Relaxed structures: Mg3Sn

One point defect at a time was put into Mg3Sn: Sn-on-Mg antisite; Mg-on-Sn antisite. The perfect cell has 32 atoms. Its lattice was held, and the atoms relaxed.

Mg3Sn (Pm-3m), relaxed in LDA (VASP):
{"group": "Pm-3m", "cell": {"a": 4.406}, "sites": [["Mg", "3c", 0, 0.5, 0.5], ["Sn", "1a", 0, 0, 0]]}

Mg3Sn (Pm-3m), relaxed in WC (SIESTA):
{"group": "Pm-3m", "cell": {"a": 4.472}, "sites": [["Mg", "3c", 0, 0.5, 0.5], ["Sn", "1a", 0, 0, 0]]}

A neutral Sn-on-Mg antisite in Mg3Sn (Pm-3m), 32-atom cell, relaxed in r2SCAN (VASP):
{"group": "P4/mmm", "cell": {"a": 8.893, "c": 8.893}, "sites": [["Mg", "1b", 0, 0, 0.5], ["Mg", "1c", 0.5, 0.5, 0], ["Mg", "1d", 0.5, 0.5, 0.5], ["Mg", "2e", 0, 0.5, 0.5], ["Mg", "2f", 0, 0.5, 0], ["Mg", "8s", 0, 0.2518, 0.2485], ["Mg", "8t", 0.2492, 0.5, 0.2522], ["Sn", "1a", 0, 0, 0], ["Sn", "4j", 0.2574, 0.2574, 0], ["Sn", "4k", 0.248, 0.248, 0.5]]}

A neutral Sn-on-Mg antisite in Mg3Sn (Pm-3m), 32-atom cell, relaxed in PBEsol (Quantum ESPRESSO):
{"group": "P4/mmm", "cell": {"a": 8.897, "c": 8.897}, "sites": [["Mg", "1b", 0, 0, 0.5], ["Mg", "1c", 0.5, 0.5, 0], ["Mg", "1d", 0.5, 0.5, 0.5], ["Mg", "2e", 0, 0.5, 0.5], ["Mg", "2f", 0, 0.5, 0], ["Mg", "8s", 0, 0.2517, 0.2482], ["Mg", "8t", 0.2489, 0.5, 0.2521], ["Sn", "1a", 0, 0, 0], ["Sn", "4j", 0.2569, 0.2569, 0], ["Sn", "4k", 0.2475, 0.2475, 0.5]]}

A neutral Sn-on-Mg antisite in Mg3Sn (Pm-3m), 32-atom cell, relaxed in LDA (VASP):
{"group": "P4/mmm", "cell": {"a": 8.812, "c": 8.812}, "sites": [["Mg", "1b", 0, 0, 0.5], ["Mg", "1c", 0.5, 0.5, 0], ["Mg", "1d", 0.5, 0.5, 0.5], ["Mg", "2e", 0, 0.5, 0.5], ["Mg", "2f", 0, 0.5, 0], ["Mg", "8s", 0, 0.2521, 0.2484], ["Mg", "8t", 0.249, 0.5, 0.2524], ["Sn", "1a", 0, 0, 0], ["Sn", "4j", 0.2574, 0.2574, 0], ["Sn", "4k", 0.2475, 0.2475, 0.5]]}

A neutral Sn-on-Mg antisite in Mg3Sn (Pm-3m), 32-atom cell, relaxed in WC (SIESTA):
{"group": "P4/mmm", "cell": {"a": 8.943, "c": 8.943}, "sites": [["Mg", "1b", 0, 0, 0.5], ["Mg", "1c", 0.5, 0.5, 0], ["Mg", "1d", 0.5, 0.5, 0.5], ["Mg", "2e", 0, 0.5, 0.5], ["Mg", "2f", 0, 0.5, 0], ["Mg", "8s", 0, 0.2516, 0.2489], ["Mg", "8t", 0.2493, 0.5, 0.2519], ["Sn", "1a", 0, 0, 0], ["Sn", "4j", 0.2568, 0.2568, 0], ["Sn", "4k", 0.2482, 0.2482, 0.5]]}

A neutral Mg-on-Sn antisite in Mg3Sn (Pm-3m), 32-atom cell, relaxed in r2SCAN (VASP):
{"group": "Pm-3m", "cell": {"a": 8.893}, "sites": [["Mg", "1a", 0, 0, 0], ["Mg", "12i", 0, 0.2512, 0.2512], ["Mg", "12j", 0.2515, 0.2515, 0.5], ["Sn", "1b", 0.5, 0.5, 0.5], ["Sn", "3c", 0, 0.5, 0.5], ["Sn", "3d", 0, 0, 0.5]]}

A neutral Mg-on-Sn antisite in Mg3Sn (Pm-3m), 32-atom cell, relaxed in PBEsol (Quantum ESPRESSO):
{"group": "Pm-3m", "cell": {"a": 8.897}, "sites": [["Mg", "1a", 0, 0, 0], ["Mg", "12i", 0, 0.2515, 0.2515], ["Mg", "12j", 0.2516, 0.2516, 0.5], ["Sn", "1b", 0.5, 0.5, 0.5], ["Sn", "3c", 0, 0.5, 0.5], ["Sn", "3d", 0, 0, 0.5]]}

A neutral Mg-on-Sn antisite in Mg3Sn (Pm-3m), 32-atom cell, relaxed in LDA (VASP):
{"group": "Pm-3m", "cell": {"a": 8.812}, "sites": [["Mg", "1a", 0, 0, 0], ["Mg", "12i", 0, 0.2512, 0.2512], ["Mg", "12j", 0.2515, 0.2515, 0.5], ["Sn", "1b", 0.5, 0.5, 0.5], ["Sn", "3c", 0, 0.5, 0.5], ["Sn", "3d", 0, 0, 0.5]]}

A neutral Mg-on-Sn antisite in Mg3Sn (Pm-3m), 32-atom cell, relaxed in WC (SIESTA):
{"group": "Pm-3m", "cell": {"a": 8.943}, "sites": [["Mg", "1a", 0, 0, 0], ["Mg", "12i", 0, 0.2505, 0.2505], ["Mg", "12j", 0.2512, 0.2512, 0.5], ["Sn", "1b", 0.5, 0.5, 0.5], ["Sn", "3c", 0, 0.5, 0.5], ["Sn", "3d", 0, 0, 0.5]]}
